Computed properties of In4Al2Sb3As3 (P-4m2)

In4Al2Sb3As3 was modelled from In4Ga2P3As3 (P-4m2; itself made from In2PAs by substitution) by replacing P by Sb, then replacing Ga by Al.

r2SCAN: meta-GGA DFT (VASP), gave the structure
HSE06: hybrid DFT (VASP), at the r2SCAN geometry
PBEsol: plane-wave DFT (VASP), relaxed for itself

Computing times, on virtual CPUs of a shared Intel Xeon server
Method | k-points | One run
r2SCAN (VASP) | 7×7×2 | 4.9 min on 2 CPUs
PBEsol (VASP) | 7×7×2 | 5 min on 1 CPU
HSE06 (VASP) | 8×8×2 | 25 min on 16 CPUs
r2SCANh (VASP) | 4×4×1 | 5.3 min on 16 CPUs
One run is the wall time to compute the 12-atom cell from scratch, at fixed geometry with those k-points, plus any analysis of its bands, orbitals and charges, which differs between methods. HSE06 (VASP) takes its exact exchange from every second k-point along each axis. Semilocal runs correct the energies, forces and stresses of r2SCANh (VASP) for a coarse k-mesh, and a single run's time leaves them out.

Spin-orbit coupling is left out of the properties listed below, though the crystal holds Sb.

The crystal is tetragonal (P-4m2). Its primitive cell in POSCAR format:
In4Al2Sb3As3
1.0
4.3776 0 0
0 4.3776 0
0 0 18.6322
Sb Al As In
3 2 3 4
Direct
0 0 0
0 0 0.3483
0 0 0.6517
0.5 0 0.4297
0 0.5 0.5703
0.5 0.5 0.8261
0.5 0.5 0.1739
0.5 0.5 0.5
0.5 0 0.0927
0 0.5 0.9073
0 0.5 0.2551
0.5 0 0.7449

At 0 K, PBEsol finds no imaginary vibration at the zone centre.

Property | r2SCAN | HSE06 | PBEsol
Band gap (eV) | 0.22 | 0.50 | 0.00
Formation energy (eV/atom) | −0.317 | n/a | −0.145
Volume per atom (Å³) | 29.76 | n/a | 29.48
Bulk modulus (GPa) | 54 | n/a | 52

The r2SCAN gap is so narrow that the bands may be crossed or inverted. GAM in the program VASP disagrees on the formation energy, giving 0.074 eV/atom. Local-orbital BLYP in the program SIESTA disagrees on the volume per atom, giving 32.96 Å³.